Relaxed structures: LaTlSSe

Films of LaTlSSe with (11-20) faces were cut to different thicknesses. Each has the bulk's composition, and bare surfaces. The in-plane lattice was held at the bulk's, and all atoms relaxed.

LaTlSSe (R3m), relaxed in HSE06:
{"group": "R3m", "cell": {"a": 4.343, "c": 22.785}, "sites": [["La", "3a", 0, 0, 0.4969], ["S", "3a", 0, 0, 0.7681], ["Se", "3a", 0, 0, 0.2393], ["Tl", "3a", 0, 0, 0.9986]]}

LaTlSSe (R3m), relaxed in PBEsol:
{"group": "R3m", "cell": {"a": 4.289, "c": 22.169}, "sites": [["La", "3a", 0, 0, 0.4966], ["S", "3a", 0, 0, 0.7661], ["Se", "3a", 0, 0, 0.2402], ["Tl", "3a", 0, 0, 0.9999]]}

LaTlSSe (R3m), relaxed in r2SCAN:
{"group": "R3m", "cell": {"a": 4.348, "c": 22.666}, "sites": [["La", "3a", 0, 0, 0.4969], ["S", "3a", 0, 0, 0.767], ["Se", "3a", 0, 0, 0.2394], ["Tl", "3a", 0, 0, 0.9995]]}

The (11-20) surface of LaTlSSe (R3m), 4.3 Å film, relaxed in HSE06:
8
Lattice="7.9977 0.0387 0 -2.3961 7.1358 0 0 0 15.1458" pbc="T T F"
Tl -1.199 3.577 6.547
Se 3.997 5.534 6.532
S 1.701 1.643 6.717
La 3.963 0.028 6.921
La 2.765 3.596 8.225
S 0.503 5.211 8.429
Tl -0.001 0.009 8.598
Se 5.195 1.967 8.613

The (11-20) surface of LaTlSSe (R3m), 4.3 Å film, relaxed in PBEsol:
8
Lattice="7.7933 0.005 0 -2.3644 7.0415 0 0 0 15.1458" pbc="T T F"
Tl -1.165 3.511 6.551
Se 3.895 5.406 6.562
La 3.859 0.024 6.836
S 1.613 1.649 6.755
La 2.677 3.544 8.31
S 0.43 5.17 8.391
Se 5.078 1.885 8.584
Tl -2.347 7.031 8.595

The (11-20) surface of LaTlSSe (R3m), 4.3 Å film, relaxed in r2SCAN:
8
Lattice="7.9596 0.024 0 -2.3978 7.1411 0 0 0 15.1458" pbc="T T F"
Tl -1.184 3.56 6.533
Se 3.979 5.523 6.549
S 1.664 1.653 6.745
La 3.943 0.031 6.876
La 2.744 3.602 8.27
S 0.465 5.224 8.401
Se 5.178 1.953 8.597
Tl -2.383 7.13 8.613

The (11-20) surface of LaTlSSe (R3m), 6.4 Å film, relaxed in HSE06:
12
Lattice="7.9977 0.0387 0 -2.3961 7.1358 0 0 0 17.2915" pbc="T T F"
Tl 6.406 3.981 6.396
Se 3.837 5.228 6.421
S 1.952 1.609 6.603
La 1.667 7.127 6.671
Tl 0.252 0.084 8.646
Se 5.321 1.792 8.646
La 2.697 3.431 8.646
S 0.598 5.495 8.646
La 1.667 7.127 10.62
S 1.952 1.609 10.689
Tl 6.406 3.981 10.895
Se 3.837 5.228 10.87

The (11-20) surface of LaTlSSe (R3m), 6.4 Å film, relaxed in PBEsol:
12
Lattice="7.7933 0.005 0 -2.3644 7.0415 0 0 0 17.2915" pbc="T T F"
Se 3.767 5.185 6.511
S 1.852 1.604 6.612
Tl 6.337 3.845 6.559
La 1.564 7.013 6.655
Tl 0.152 0.044 8.646
Se 5.185 1.734 8.646
La 2.6 3.381 8.646
S 0.487 5.408 8.646
La 1.564 7.013 10.637
S 1.852 1.604 10.68
Tl 6.337 3.845 10.733
Se 3.767 5.185 10.78

The (11-20) surface of LaTlSSe (R3m), 6.4 Å film, relaxed in r2SCAN:
12
Lattice="7.9596 0.024 0 -2.3978 7.1411 0 0 0 17.2915" pbc="T T F"
Tl 6.423 3.952 6.474
Se 3.836 5.25 6.459
S 1.924 1.613 6.594
La 1.632 7.12 6.648
Tl 0.194 0.065 8.646
Se 5.295 1.785 8.646
La 2.671 3.43 8.646
S 0.543 5.482 8.646
La 1.632 7.12 10.643
S 1.924 1.613 10.698
Tl 6.423 3.952 10.817
Se 3.836 5.25 10.833

The (11-20) surface of LaTlSSe (R3m), 8.6 Å film, relaxed in HSE06:
16
Lattice="7.9977 0.0387 0 -2.3961 7.1358 0 0 0 19.4373" pbc="T T F"
Se 3.954 5.371 6.497
S 1.859 1.676 6.601
Tl 6.568 3.772 6.599
La 1.593 7.121 6.718
Tl 0.051 0.047 8.454
La 2.728 3.514 8.46
Se 5.199 1.763 8.594
S 0.575 5.474 8.613
S 1.773 1.906 10.825
Se 4.001 5.331 10.843
Tl -1.147 3.615 10.983
La 1.53 7.082 10.978
La 2.791 3.553 12.719
Tl 7.766 0.205 12.838
S 0.661 5.244 12.836
Se 5.152 1.804 12.94

The (11-20) surface of LaTlSSe (R3m), 8.6 Å film, relaxed in PBEsol:
16
Lattice="7.7933 0.005 0 -2.3644 7.0415 0 0 0 19.4373" pbc="T T F"
Se 3.856 5.294 6.566
S 1.743 1.653 6.658
Tl 6.484 3.666 6.71
La 1.508 7.019 6.695
Tl 0.045 0.027 8.522
La 2.637 3.467 8.506
Se 5.065 1.697 8.614
S 0.495 5.403 8.607
S 1.678 1.882 10.831
Se 3.883 5.218 10.823
Tl -1.137 3.548 10.915
La 1.455 6.987 10.932
Tl 7.666 0.146 12.727
La 2.69 3.498 12.743
S 0.561 5.173 12.779
Se 5.038 1.773 12.871

The (11-20) surface of LaTlSSe (R3m), 8.6 Å film, relaxed in r2SCAN:
16
Lattice="7.9596 0.024 0 -2.3978 7.1411 0 0 0 19.4373" pbc="T T F"
Se 3.934 5.373 6.51
S 1.818 1.676 6.61
Tl 6.582 3.755 6.644
La 1.564 7.121 6.681
Tl 0.05 0.037 8.487
La 2.708 3.518 8.471
Se 5.17 1.745 8.59
S 0.542 5.475 8.6
S 1.74 1.904 10.838
Se 3.971 5.315 10.847
Tl -1.149 3.608 10.95
La 1.509 7.088 10.967
Tl 7.781 0.185 12.793
La 2.763 3.551 12.757
S 0.619 5.246 12.827
Se 5.133 1.803 12.928

The (11-20) surface of LaTlSSe (R3m), 10.7 Å film, relaxed in HSE06:
20
Lattice="7.9977 0.0387 0 -2.3961 7.1358 0 0 0 21.583" pbc="T T F"
Tl 6.482 3.846 6.458
Se 3.936 5.355 6.468
S 1.893 1.643 6.598
La 1.602 7.118 6.678
Tl 0.084 0.038 8.532
La 2.721 3.499 8.535
Se 5.25 1.768 8.577
S 0.56 5.484 8.61
S 1.883 1.884 10.792
Tl 6.694 3.702 10.792
Se 3.901 5.224 10.792
La 1.585 7.119 10.792
Se 5.25 1.768 13.006
La 2.721 3.499 13.048
S 0.56 5.484 12.973
Tl 0.084 0.038 13.051
La 1.602 7.118 14.905
S 1.893 1.643 14.985
Tl 6.482 3.846 15.125
Se 3.936 5.355 15.115

The (11-20) surface of LaTlSSe (R3m), 10.7 Å film, relaxed in PBEsol:
20
Lattice="7.7933 0.005 0 -2.3644 7.0415 0 0 0 21.583" pbc="T T F"
Se 3.843 5.281 6.549
Tl 6.422 3.736 6.625
S 1.782 1.615 6.657
La 1.525 7.016 6.678
Tl 0.062 0.014 8.606
Se 5.118 1.714 8.619
La 2.629 3.45 8.564
S 0.474 5.402 8.618
S 1.768 1.861 10.792
Tl 6.557 3.598 10.792
Se 3.782 5.155 10.792
La 1.48 7.015 10.792
Tl 0.062 0.014 12.977
Se 5.118 1.714 12.964
La 2.629 3.45 13.019
S 0.474 5.402 12.965
S 1.782 1.615 14.926
La 1.525 7.016 14.905
Tl 6.422 3.736 14.958
Se 3.843 5.281 15.034

The (11-20) surface of LaTlSSe (R3m), 10.7 Å film, relaxed in r2SCAN:
20
Lattice="7.9596 0.024 0 -2.3978 7.1411 0 0 0 21.583" pbc="T T F"
Tl 6.503 3.837 6.526
Se 3.917 5.357 6.479
S 1.853 1.635 6.599
La 1.577 7.118 6.645
La 2.697 3.5 8.529
Tl 0.076 0.028 8.566
Se 5.224 1.759 8.576
S 0.522 5.481 8.602
S 1.844 1.882 10.792
Tl 6.69 3.679 10.792
Se 3.867 5.222 10.792
La 1.557 7.121 10.792
Tl 0.076 0.028 13.017
Se 5.224 1.759 13.007
S 0.522 5.481 12.981
La 2.697 3.5 13.054
La 1.577 7.118 14.938
S 1.853 1.635 14.984
Tl 6.503 3.837 15.057
Se 3.917 5.357 15.104
